Tetragonal CuAl3In2Se8 from first principles

CuAl3In2Se8 was derived from AgIn5Se8 (P-42m) by replacing 60% of the In by Al in an ordered pattern, then replacing Ag by Cu.

How was it computed?
Structure relaxed by HSE06 in the program VASP. Relaxed separately: r2SCAN (VASP) and the machine-learned potential PET-OMat-S.

Computing times, on virtual CPUs of a shared AMD EPYC server
Method | k-points | One run
HSE06 (VASP) | 2×2×1 | 7.4 min on 2 CPUs
r2SCAN (VASP) | 4×4×2 | 4.3 min on 2 CPUs
mBJ (VASP) | 4×4×2 | 41 min on 1 CPU
HSE12 (VASP) | 2×2×1 | 3.3 min on 2 CPUs
G0W0@HSE06 (VASP) | 2×2×1 | 23 min on 16 CPUs
evGW0@r2SCAN (VASP) | 2×2×1 | 24 min on 16 CPUs
PET-OMat-S | n/a | under 1 s on 1 CPU
One run is the wall time to compute the 14-atom cell from scratch, at fixed geometry with those k-points, plus any analysis of its bands, orbitals and charges, which differs between methods. Semilocal runs correct the energies, forces and stresses of HSE06 (VASP) for a coarse k-mesh, and a single run's time leaves them out.

Optical values are for the mean permittivity over polarisations, from direct transitions, broadened by 0.1 eV or more, and lack excitons, local fields and phonons. They have a k-mesh of their own (6×6×4), which can leave them a few per cent off. For HSE06 they come from its own bands, often on a coarser mesh. The onset of absorption is not the band gap. In tests on known crystals, it was typically 23% too low in PBEsol and 8% too low in r2SCAN, but 9% too high with the hybrid HSE06. In tests on transparent crystals, the index at 589 nm was typically 11% too high in PBEsol and 6% too high in r2SCAN, and 3 or 4% off with the hybrid HSE06. The HSE06 k-mesh is coarse, which can put its gap about 0.1 eV off. A review of the runs doubts the onset of strong absorption (10 per μm) from G0W0@HSE06 (VASP), HSE12 (VASP) and evGW0@r2SCAN (VASP), as the result may have an error that comes from the set-up or the analysis.

Where are the atoms?
{"space_group": "P-4 (No. 81)", "abc_angstrom": [5.644, 5.644, 11.289], "angles": [90, 90, 90], "sites": [["Se", "4h", 0.2301, 0.2564, 0.389], ["Se", "4h", 0.2367, 0.726, 0.1208], ["Cu", "1a", 0, 0, 0], ["Al", "1d", 0.5, 0.5, 0.5], ["Al", "2g", 0, 0.5, 0.2514], ["In", "2g", 0.5, 0, 0.2434]]}

Al has 4 Se at 2.36 to 2.45 Å; In has 4 Se at 2.55 to 2.67 Å; Cu has 4 Se at 2.46 Å.

What does the calculation predict?
Property | HSE06 | r2SCAN | PET-OMat-S
Band gap (eV) | 1.63 | 0.88 | n/a
Formation energy (eV/atom) | −0.823 | −0.823 | −0.671
Volume per atom (Å³) | 25.69 | 25.58 | 26.37
Onset of strong absorption (10 per μm), in eV | 3.28 | 2.83 | n/a
Reflectance at 589 nm (%) | 21.1 | 23.2 | n/a
Refractive index at 589 nm | 2.70 | 2.84 | n/a

In HSE06 the gap is indirect; the conduction edge is mainly In s, Se s and Se p. The self-consistent evGW0@r2SCAN in the program VASP gives a band gap of 1.44 eV.

What is known of its stability?
At 0 K, PBEsol in the program GPAW finds no imaginary vibration at the zone centre.